Relaxed structures: Ta3AgAu

The Au and Ag atoms of Ta3AgAu were arranged in different patterns on the sites that they share. All patterns used one cell of 15 atoms with 6 of these sites, and the atoms and the lattice relaxed.

Ta3AgAu (Fmm2), I4mm order, relaxed in r2SCAN:
{"group": "Fmm2", "cell": {"a": 4.766, "b": 4.768, "c": 15.421}, "sites": [["Ag", "4a", 0, 0, 0.7984], ["Au", "4a", 0, 0, 0.2004], ["Ta", "4a", 0, 0, 0.4012], ["Ta", "4a", 0, 0, 0.6005], ["Ta", "4a", 0, 0, 0.9996]]}

Ta3AgAu (Fmm2), I4mm order, relaxed in PBEsol:
{"group": "Fmm2", "cell": {"a": 4.742, "b": 4.745, "c": 15.27}, "sites": [["Ag", "4a", 0, 0, 0.7982], ["Au", "4a", 0, 0, 0.2008], ["Ta", "4a", 0, 0, 0.4008], ["Ta", "4a", 0, 0, 0.6006], ["Ta", "4a", 0, 0, 0.9996]]}

Ta3AgAu (Fmm2), I4mm order, relaxed in r2SCAN+D3(BJ)-ATM:
{"group": "Fmm2", "cell": {"a": 4.756, "b": 4.758, "c": 15.372}, "sites": [["Ag", "4a", 0, 0, 0.7983], ["Au", "4a", 0, 0, 0.2006], ["Ta", "4a", 0, 0, 0.4009], ["Ta", "4a", 0, 0, 0.6006], ["Ta", "4a", 0, 0, 0.9996]]}

Ta3AgAu (Fmm2), Fmm2 order, relaxed in PBEsol:
{"group": "Fmm2", "cell": {"a": 4.738, "b": 14.232, "c": 15.29}, "sites": [["Ag", "4a", 0, 0, 0.7965], ["Ag", "8c", 0, 0.168, 0.7026], ["Au", "4a", 0, 0, 0.1988], ["Au", "8c", 0, 0.1652, 0.3002], ["Ta", "4a", 0, 0, 0.3989], ["Ta", "4a", 0, 0, 0.5984], ["Ta", "4a", 0, 0, 0.998], ["Ta", "8c", 0, 0.1658, 0.1001], ["Ta", "8c", 0, 0.1667, 0.5012], ["Ta", "8c", 0, 0.1676, 0.9005]]}

Ta3AgAu (Cm), relaxed in PBEsol:
{"group": "Cm", "cell": {"a": 14.227, "b": 4.739, "c": 10.443, "beta": 132.93}, "sites": [["Ag", "2a", 0.2028, 0, 0.4033], ["Ag", "2a", 0.2974, 0.5, 0.5944], ["Ag", "2a", 0.3682, 0.5, 0.4054], ["Au", "2a", 0.0332, 0.5, 0.3994], ["Au", "2a", 0.1348, 0, 0.5992], ["Au", "2a", 0.4646, 0, 0.6003], ["Ta", "2a", 0.0676, 0, 0.801], ["Ta", "2a", 0.0973, 0.5, 0.1957], ["Ta", "2a", 0.1686, 0.5, 0.0025], ["Ta", "2a", 0.231, 0.5, 0.7968], ["Ta", "2a", 0.2671, 0, 0.2004], ["Ta", "2a", 0.3326, 0, 0.9993], ["Ta", "2a", 0.4012, 0, 0.802], ["Ta", "2a", 0.4343, 0.5, 0.2013], ["Ta", "2a", 0.4992, 0.5, 0.9991]]}

Ta3AgAu (Cm), relaxed in r2SCAN+D3(BJ)-ATM:
{"group": "Cm", "cell": {"a": 14.263, "b": 4.751, "c": 10.495, "beta": 132.8}, "sites": [["Ag", "2a", 0.1319, 0, 0.5946], ["Ag", "2a", 0.2026, 0, 0.4057], ["Ag", "2a", 0.2972, 0.5, 0.597], ["Au", "2a", 0.0353, 0.5, 0.399], ["Au", "2a", 0.3646, 0.5, 0.4003], ["Au", "2a", 0.4671, 0, 0.6013], ["Ta", "2a", 0.0009, 0, 0.001], ["Ta", "2a", 0.0656, 0, 0.7985], ["Ta", "2a", 0.0986, 0.5, 0.1978], ["Ta", "2a", 0.1676, 0.5, 0.0008], ["Ta", "2a", 0.2328, 0.5, 0.7995], ["Ta", "2a", 0.2692, 0, 0.2036], ["Ta", "2a", 0.3312, 0, 0.9973], ["Ta", "2a", 0.4031, 0, 0.8048], ["Ta", "2a", 0.4322, 0.5, 0.1988]]}
